Relaxed structures: Sc2ZrIn

Biaxial strain was applied to Sc2ZrIn in the (001) plane. Positive strain is tensile. The atoms and the rest of the lattice relaxed, so that the only stress is the imposed one.

Sc2ZrIn (P4/mmm), relaxed in mBEEF (VASP):
{"group": "P4/mmm", "cell": {"a": 3.321, "c": 8.366}, "sites": [["In", "1d", 0.5, 0.5, 0.5], ["Sc", "2g", 0, 0, 0.2555], ["Zr", "1c", 0.5, 0.5, 0]]}

Sc2ZrIn (P4/mmm), relaxed in r2SCAN+D3(BJ)-ATM (our DFT code):
{"group": "P4/mmm", "cell": {"a": 3.334, "c": 8.213}, "sites": [["In", "1d", 0.5, 0.5, 0.5], ["Sc", "2g", 0, 0, 0.2578], ["Zr", "1c", 0.5, 0.5, 0]]}

Sc2ZrIn (P4/mmm), -2% biaxial strain in the (001) plane, relaxed in r2SCAN (our DFT code):
{"group": "P4/mmm", "cell": {"a": 3.276, "c": 8.533}, "sites": [["In", "1d", 0.5, 0.5, 0.5], ["Sc", "2g", 0, 0, 0.2577], ["Zr", "1c", 0.5, 0.5, 0]]}

Sc2ZrIn (P4/mmm), -2% biaxial strain in the (001) plane, relaxed in PBEsol (VASP):
{"group": "P4/mmm", "cell": {"a": 3.214, "c": 8.535}, "sites": [["In", "1d", 0.5, 0.5, 0.5], ["Sc", "2g", 0, 0, 0.256], ["Zr", "1c", 0.5, 0.5, 0]]}

Sc2ZrIn (P4/mmm), -2% biaxial strain in the (001) plane, relaxed in LDA (our DFT code):
{"group": "P4/mmm", "cell": {"a": 3.17, "c": 8.439}, "sites": [["In", "1d", 0.5, 0.5, 0.5], ["Sc", "2g", 0, 0, 0.256], ["Zr", "1c", 0.5, 0.5, 0]]}

Sc2ZrIn (P4/mmm), -2% biaxial strain in the (001) plane, relaxed in mBEEF (VASP):
{"group": "P4/mmm", "cell": {"a": 3.255, "c": 8.612}, "sites": [["In", "1d", 0.5, 0.5, 0.5], ["Sc", "2g", 0, 0, 0.2577], ["Zr", "1c", 0.5, 0.5, 0]]}

Sc2ZrIn (P4/mmm), -2% biaxial strain in the (001) plane, relaxed in r2SCAN+D3(BJ)-ATM (our DFT code):
{"group": "P4/mmm", "cell": {"a": 3.268, "c": 8.473}, "sites": [["In", "1d", 0.5, 0.5, 0.5], ["Sc", "2g", 0, 0, 0.2578], ["Zr", "1c", 0.5, 0.5, 0]]}

Sc2ZrIn (P4/mmm), -2% biaxial strain in the (001) plane, relaxed in HSE06 (our DFT code):
{"group": "P4/mmm", "cell": {"a": 3.272, "c": 8.564}, "sites": [["In", "1d", 0.5, 0.5, 0.5], ["Sc", "2g", 0, 0, 0.256], ["Zr", "1c", 0.5, 0.5, 0]]}

Sc2ZrIn (P4/mmm), -1% biaxial strain in the (001) plane, relaxed in r2SCAN (our DFT code):
{"group": "P4/mmm", "cell": {"a": 3.31, "c": 8.406}, "sites": [["In", "1d", 0.5, 0.5, 0.5], ["Sc", "2g", 0, 0, 0.2577], ["Zr", "1c", 0.5, 0.5, 0]]}

Sc2ZrIn (P4/mmm), -1% biaxial strain in the (001) plane, relaxed in PBEsol (VASP):
{"group": "P4/mmm", "cell": {"a": 3.247, "c": 8.415}, "sites": [["In", "1d", 0.5, 0.5, 0.5], ["Sc", "2g", 0, 0, 0.2559], ["Zr", "1c", 0.5, 0.5, 0]]}

Sc2ZrIn (P4/mmm), -1% biaxial strain in the (001) plane, relaxed in LDA (our DFT code):
{"group": "P4/mmm", "cell": {"a": 3.202, "c": 8.32}, "sites": [["In", "1d", 0.5, 0.5, 0.5], ["Sc", "2g", 0, 0, 0.2559], ["Zr", "1c", 0.5, 0.5, 0]]}

Sc2ZrIn (P4/mmm), -1% biaxial strain in the (001) plane, relaxed in mBEEF (VASP):
{"group": "P4/mmm", "cell": {"a": 3.288, "c": 8.518}, "sites": [["In", "1d", 0.5, 0.5, 0.5], ["Sc", "2g", 0, 0, 0.2575], ["Zr", "1c", 0.5, 0.5, 0]]}

Sc2ZrIn (P4/mmm), -1% biaxial strain in the (001) plane, relaxed in r2SCAN+D3(BJ)-ATM (our DFT code):
{"group": "P4/mmm", "cell": {"a": 3.301, "c": 8.342}, "sites": [["In", "1d", 0.5, 0.5, 0.5], ["Sc", "2g", 0, 0, 0.2578], ["Zr", "1c", 0.5, 0.5, 0]]}

Sc2ZrIn (P4/mmm), -1% biaxial strain in the (001) plane, relaxed in HSE06 (our DFT code):
{"group": "P4/mmm", "cell": {"a": 3.305, "c": 8.441}, "sites": [["In", "1d", 0.5, 0.5, 0.5], ["Sc", "2g", 0, 0, 0.2565], ["Zr", "1c", 0.5, 0.5, 0]]}

Sc2ZrIn (P4/mmm), +1% biaxial strain in the (001) plane, relaxed in r2SCAN (our DFT code):
{"group": "P4/mmm", "cell": {"a": 3.377, "c": 8.161}, "sites": [["In", "1d", 0.5, 0.5, 0.5], ["Sc", "2g", 0, 0, 0.258], ["Zr", "1c", 0.5, 0.5, 0]]}

Sc2ZrIn (P4/mmm), +1% biaxial strain in the (001) plane, relaxed in PBEsol (VASP):
{"group": "P4/mmm", "cell": {"a": 3.313, "c": 8.171}, "sites": [["In", "1d", 0.5, 0.5, 0.5], ["Sc", "2g", 0, 0, 0.2558], ["Zr", "1c", 0.5, 0.5, 0]]}

Sc2ZrIn (P4/mmm), +1% biaxial strain in the (001) plane, relaxed in LDA (our DFT code):
{"group": "P4/mmm", "cell": {"a": 3.267, "c": 8.075}, "sites": [["In", "1d", 0.5, 0.5, 0.5], ["Sc", "2g", 0, 0, 0.2558], ["Zr", "1c", 0.5, 0.5, 0]]}

Sc2ZrIn (P4/mmm), +1% biaxial strain in the (001) plane, relaxed in mBEEF (VASP):
{"group": "P4/mmm", "cell": {"a": 3.354, "c": 8.262}, "sites": [["In", "1d", 0.5, 0.5, 0.5], ["Sc", "2g", 0, 0, 0.2551], ["Zr", "1c", 0.5, 0.5, 0]]}

Sc2ZrIn (P4/mmm), +1% biaxial strain in the (001) plane, relaxed in r2SCAN+D3(BJ)-ATM (our DFT code):
{"group": "P4/mmm", "cell": {"a": 3.368, "c": 8.091}, "sites": [["In", "1d", 0.5, 0.5, 0.5], ["Sc", "2g", 0, 0, 0.2579], ["Zr", "1c", 0.5, 0.5, 0]]}

Sc2ZrIn (P4/mmm), +1% biaxial strain in the (001) plane, relaxed in HSE06 (our DFT code):
{"group": "P4/mmm", "cell": {"a": 3.372, "c": 8.202}, "sites": [["In", "1d", 0.5, 0.5, 0.5], ["Sc", "2g", 0, 0, 0.2572], ["Zr", "1c", 0.5, 0.5, 0]]}

Sc2ZrIn (P4/mmm), +2% biaxial strain in the (001) plane, relaxed in r2SCAN (our DFT code):
{"group": "P4/mmm", "cell": {"a": 3.41, "c": 8.04}, "sites": [["In", "1d", 0.5, 0.5, 0.5], ["Sc", "2g", 0, 0, 0.2581], ["Zr", "1c", 0.5, 0.5, 0]]}

Sc2ZrIn (P4/mmm), +2% biaxial strain in the (001) plane, relaxed in PBEsol (VASP):
{"group": "P4/mmm", "cell": {"a": 3.345, "c": 8.051}, "sites": [["In", "1d", 0.5, 0.5, 0.5], ["Sc", "2g", 0, 0, 0.256], ["Zr", "1c", 0.5, 0.5, 0]]}

Sc2ZrIn (P4/mmm), +2% biaxial strain in the (001) plane, relaxed in LDA (our DFT code):
{"group": "P4/mmm", "cell": {"a": 3.299, "c": 7.956}, "sites": [["In", "1d", 0.5, 0.5, 0.5], ["Sc", "2g", 0, 0, 0.2559], ["Zr", "1c", 0.5, 0.5, 0]]}

Sc2ZrIn (P4/mmm), +2% biaxial strain in the (001) plane, relaxed in mBEEF (VASP):
{"group": "P4/mmm", "cell": {"a": 3.387, "c": 8.132}, "sites": [["In", "1d", 0.5, 0.5, 0.5], ["Sc", "2g", 0, 0, 0.256], ["Zr", "1c", 0.5, 0.5, 0]]}

Sc2ZrIn (P4/mmm), +2% biaxial strain in the (001) plane, relaxed in r2SCAN+D3(BJ)-ATM (our DFT code):
{"group": "P4/mmm", "cell": {"a": 3.401, "c": 7.973}, "sites": [["In", "1d", 0.5, 0.5, 0.5], ["Sc", "2g", 0, 0, 0.2581], ["Zr", "1c", 0.5, 0.5, 0]]}

Sc2ZrIn (P4/mmm), +2% biaxial strain in the (001) plane, relaxed in HSE06 (our DFT code):
{"group": "P4/mmm", "cell": {"a": 3.405, "c": 8.096}, "sites": [["In", "1d", 0.5, 0.5, 0.5], ["Sc", "2g", 0, 0, 0.2574], ["Zr", "1c", 0.5, 0.5, 0]]}

Sc2ZrIn (P4/mmm), +2% biaxial strain in the (001) plane, other dimensions held, relaxed in r2SCAN (our DFT code):
{"group": "P4/mmm", "cell": {"a": 3.41, "c": 8.283}, "sites": [["In", "1d", 0.5, 0.5, 0.5], ["Sc", "2g", 0, 0, 0.2579], ["Zr", "1c", 0.5, 0.5, 0]]}

Sc2ZrIn (P4/mmm), +2% biaxial strain in the (001) plane, other dimensions held, relaxed in PBEsol (VASP):
{"group": "P4/mmm", "cell": {"a": 3.345, "c": 8.292}, "sites": [["In", "1d", 0.5, 0.5, 0.5], ["Sc", "2g", 0, 0, 0.2557], ["Zr", "1c", 0.5, 0.5, 0]]}

Sc2ZrIn (P4/mmm), +2% biaxial strain in the (001) plane, other dimensions held, relaxed in LDA (our DFT code):
{"group": "P4/mmm", "cell": {"a": 3.299, "c": 8.198}, "sites": [["In", "1d", 0.5, 0.5, 0.5], ["Sc", "2g", 0, 0, 0.2558], ["Zr", "1c", 0.5, 0.5, 0]]}

Sc2ZrIn (P4/mmm), +2% biaxial strain in the (001) plane, other dimensions held, relaxed in mBEEF (VASP):
{"group": "P4/mmm", "cell": {"a": 3.387, "c": 8.364}, "sites": [["In", "1d", 0.5, 0.5, 0.5], ["Sc", "2g", 0, 0, 0.2563], ["Zr", "1c", 0.5, 0.5, 0]]}

Sc2ZrIn (P4/mmm), +2% biaxial strain in the (001) plane, other dimensions held, relaxed in r2SCAN+D3(BJ)-ATM (our DFT code):
{"group": "P4/mmm", "cell": {"a": 3.401, "c": 8.214}, "sites": [["In", "1d", 0.5, 0.5, 0.5], ["Sc", "2g", 0, 0, 0.2579], ["Zr", "1c", 0.5, 0.5, 0]]}

Sc2ZrIn (P4/mmm), +2% biaxial strain in the (001) plane, other dimensions held, relaxed in HSE06 (our DFT code):
{"group": "P4/mmm", "cell": {"a": 3.405, "c": 8.321}, "sites": [["In", "1d", 0.5, 0.5, 0.5], ["Sc", "2g", 0, 0, 0.2567], ["Zr", "1c", 0.5, 0.5, 0]]}
